Relaxed structures: Ge3Si3N8

In Ge3Si3N8, one N atom in 16 (next to 3 Ge) was replaced by C or O. All runs used one cell of 28 atoms, in which the atoms and the lattice relaxed.

C substituting for N (next to 3 Ge) in Ge3Si3N8 (P-6), 1 in 16, spin-polarized, relaxed in PBE (VASP):
{"group": "P-6", "cell": {"a": 7.941, "c": 6.014}, "sites": [["C", "1a", 0, 0, 0], ["Ge", "3j", 0.275, 0.1096, 0], ["Ge", "3k", 0.27, 0.1068, 0.5], ["N", "1b", 0, 0, 0.5], ["N", "2h", "1/3", "2/3", 0.2506], ["N", "3j", 0.0114, 0.6329, 0], ["N", "3k", 0.0153, 0.6413, 0.5], ["N", "6l", 0.3568, 0.0394, 0.2519], ["Si", "6l", 0.0809, 0.5708, 0.2503]]}

O substituting for N (next to 3 Ge) in Ge3Si3N8 (P-6), 1 in 16, spin-polarized, relaxed in PBE (VASP):
{"group": "P-6", "cell": {"a": 7.954, "c": 6.037}, "sites": [["Ge", "3j", 0.2804, 0.1117, 0], ["Ge", "3k", 0.2675, 0.1063, 0.5], ["N", "1b", 0, 0, 0.5], ["N", "2h", "1/3", "2/3", 0.2507], ["N", "3j", 0.0123, 0.6329, 0], ["N", "3k", 0.0155, 0.6417, 0.5], ["N", "6l", 0.3552, 0.0376, 0.2535], ["O", "1a", 0, 0, 0], ["Si", "6l", 0.0816, 0.5709, 0.2514]]}
